Crystal record: CrNi2Ga (Pm-3m)

This crystal was built from VNi2Al (Fm-3m) by replacing V by Cr, then rearranging the Al and Cr atoms into a pattern of space group Pm-3m, then replacing Al by Ga.

How was it computed?
Structure relaxed by PBEsol in the program VASP. Also run on that structure: r2SCAN (VASP). Relaxed separately: the machine-learned potential MACE-MPA-0.

Computing times, on virtual CPUs of a shared Intel Xeon server
Method | k-points | One run
PBEsol (VASP) | 6×6×6 | not given
r2SCAN (VASP) | 6×6×6 | not given
MACE-MPA-0 | n/a | under 1 s on 1 CPU
PBEsol+DMFT (w2dynamics) | 6×6×6 | 16 min on 8 CPUs
One run is the wall time to compute the 16-atom cell from scratch, at fixed geometry with those k-points, plus any analysis of its bands, orbitals and charges, which differs between methods. DMFT's k-points and times are for primitive cells, which can have fewer atoms, and one run covers its bands and all the iterations of its loop.

A machine-learned potential finds that this structure, once disturbed, distorts and gains at least 27 meV per atom. The density of states is a broadened average over interpolated bands, and can be 20% or more from the value at the Fermi level itself. Bulk CrNi2Ga was computed with parallel spins. At its relaxed geometry under PBEsol, the lower of two antiparallel starts ends about 40 meV per magnetic atom lower, so the moment, gap and stability given are not the ground state's.

Where are the atoms?
Cubic, Pm-3m (No. 221), with a = 5.719 Å
Ga 3c (0, 1/2, 1/2), 1b (1/2, 1/2, 1/2)
Cr 1a (0, 0, 0), 3d (0, 0, 1/2)
Ni 8g (0.246, 0.246, 0.246)

What does the calculation predict?
Property | Method and value
Formation energy (eV/atom) | PBEsol gives −0.107, MACE-MPA-0 gives −0.085
Spin moment per atom (μB) | PBEsol gives 0.69, r2SCAN gives 0.86
Volume per atom (Å³) | PBEsol gives 11.69, MACE-MPA-0 gives 12.39
Density of states within 0.4 eV of E_F (states/eV per atom) | PBEsol gives 0.93, r2SCAN gives 0.80

It has no band gap in PBEsol, and the states at the Fermi level are mainly Cr d and Ni d. Dynamical mean-field theory (PBEsol+DMFT in w2dynamics; U = 4.5 eV and J = 0.7 eV on Cr d; U = 8.5 eV and J = 0.93 eV on Ni d) describes the paramagnet at 600 K. Such results depend on U and J. The paramagnet is a bad metal, in which d electrons of Cr scatter too strongly to form quasiparticles, so it has no mass enhancement. It has unscreened d moments of up to 3.2 μB.

What is known of its stability?
At 0 K, MACE-MPA-0 finds it unstable against strain.